ScCoGeC (Pmc21)

ScCoGeC was built from ScCoC2 (Amm2) by making a 3 + 3 superlattice of C and B (001) planes (on the ordered crystal's own axes), then rearranging the B and C atoms into a pattern of space group Pmc21, then replacing B by Ge.

How was it computed?
We optimised the atoms and lattice with plane-wave r2SCAN, keeping the symmetry. For comparison we relaxed it with the hybrid HSE06.

Computing times, on virtual CPUs of a shared AMD EPYC server
Method | k-points | One run
r2SCAN | 10×7×2 | 4.3 min on 4 CPUs
r2SCAN+rVV10 | 10×7×2 | 2.5 min on 2 CPUs
HSE06 | 10×7×2 | 2.5 min on 16 CPUs
PBEsol+DMFT (w2dynamics) | 10×6×2 | not given
One run is the wall time to compute the 24-atom cell from scratch, at fixed geometry with those k-points, plus any analysis of its bands, orbitals and charges, which differs between methods. DMFT's k-points and times are for primitive cells, which can have fewer atoms, and one run covers its bands and all the iterations of its loop.

An atom moved by 1.1 Å as the cell relaxed, so its bonds may not be those that it was built with. A machine-learned potential finds that this structure, once disturbed, distorts and gains at least 73 meV per atom. The properties listed below are for a state with no moment on Co. The formation energy's elemental references include diamond-cubic C. HSE06 tends to make a metal's bands too wide and its moments too large, so a GGA is often nearer to measurement. The density of states is a broadened average over interpolated bands, and can be 20% or more from the value at the Fermi level itself. The k-mesh alone can make changes of about 3% in the density of states, so its trend here is hardly resolved.

What does the calculation predict?
Property | r2SCAN | HSE06
Formation energy (eV/atom) | −0.041 | 0.107
Volume per atom (Å³) | 14.25 | 14.09
Density of states within 0.4 eV of E_F (states/eV per atom) | 0.53 | 0.36

It has no band gap in r2SCAN. It has none in HSE06 either. The machine-learned potential MACE-MPA-0 has no result, as it relaxes the crystal to another structure. Dynamical mean-field theory (PBEsol+DMFT in w2dynamics; U = 7.3 eV and J = 0.88 eV on Co d) describes the paramagnet at 600 K. Such results depend on U and J. The paramagnet is a Fermi liquid. It has a mass enhancement of 1.2 and no large unscreened d moment.

Where are the atoms?
data_ScCoGeC
_symmetry_space_group_name_H-M 'Pmc21'
_symmetry_Int_Tables_number 26
_cell_length_a 3.558
_cell_length_b 5.276
_cell_length_c 18.215
_cell_angle_alpha 90
_cell_angle_beta 90
_cell_angle_gamma 90
loop_
_atom_site_label
_atom_site_fract_x
_atom_site_fract_y
_atom_site_fract_z
Ge1 0.5 0.0443 0.0865
Ge2 0.5 0.1672 0.9291
C1 0.5 0.1658 0.256
Ge3 0.5 0.5247 0.2822
C2 0.5 0.6645 0.1123
C3 0.5 0.462 0.4473
Sc1 0 0.2251 0.4927
Sc2 0 0.0571 0.8039
Sc3 0 0.377 0.1683
Co1 0.5 0.4359 0.0414
Co2 0.5 0.2334 0.3733
Co3 0.5 0.1473 0.6969